Tetragonal CaTeSe2 from first principles

This crystal was derived from BaTeSe2 (Pm) by replacing Ba by Ca.

The geometry is from PBEsol (VASP, 520 eV cutoff) under symmetry constraints. Values from the hybrid HSE06 (VASP), the machine-learned potential PET-OMat-S and r2SCAN (GPAW) follow a separate relaxation.

Computing times, on virtual CPUs of a shared Intel Xeon server
Method | k-points | One run
PBEsol (VASP) | 9×7×7 | not given
r2SCAN (GPAW) | 9×7×7 | 5.1 min on 2 CPUs
HSE06 (VASP) | 8×6×6 | not given
RPA@r2SCAN (VASP) | n/a | not given
PET-OMat-S | n/a | under 1 s on 1 CPU
One run is the wall time to compute the 4-atom cell from scratch, at fixed geometry with those k-points, plus any analysis of its bands, orbitals and charges, which differs between methods. HSE06 (VASP) takes its exact exchange from every second k-point along each axis. The RPA's time for a cell covers about twenty starts of its program, on the primitive cell and several k-meshes, which count as one run.

A machine-learned potential finds that this structure, once disturbed, distorts and gains at least 79 meV per atom. HSE06 tends to make a metal's bands too wide and its moments too large, so a GGA is often nearer to measurement. The density of states is a broadened average over interpolated bands, and can be 20% or more from the value at the Fermi level itself. A review of the runs doubts the density of states, as the k-mesh, or the interpolation on it, may be too coarse.

The crystal is tetragonal, P4mm (No. 99), with a = 5.226 Å, c = 3.883 Å. Its sites are Se 2c (0, 1/2, 0.481); Te 1b (1/2, 1/2, 0.679); Ca 1a (0, 0, 0.003).

At 0 K, PBEsol finds almost no stiffness against one strain. The RPA's numerical error is about 5 meV per atom in a crystal with a clear gap and 15 in one without, or at times three times that, so it doesn't resolve smaller differences. In RPA@r2SCAN (VASP), at the PBEsol geometry and so with some strain energy, this crystal's formation energy from the elements is −0.883 eV/atom.

Formation energy (eV/atom): PBEsol gives −0.843, HSE06 gives −0.855, PET-OMat-S gives −0.808, r2SCAN gives −0.941
Volume per atom (Å³): PBEsol gives 26.51, HSE06 gives 27.42, PET-OMat-S gives 27.97, r2SCAN gives 27.55
Density of states at E_F (states/eV per atom): PBEsol gives 0.03, HSE06 gives 0.08, r2SCAN gives 0.01
Highest phonon at Γ (cm⁻¹): PBEsol gives 147, PET-OMat-S gives 138

It has no band gap in PBEsol, and the states at the Fermi level are mainly Te p and Se p. It has none in HSE06 either. With 11×9×9 k-points in place of 9×7×7, PBEsol gives a density of states at E_F of 0.07 states/eV per atom.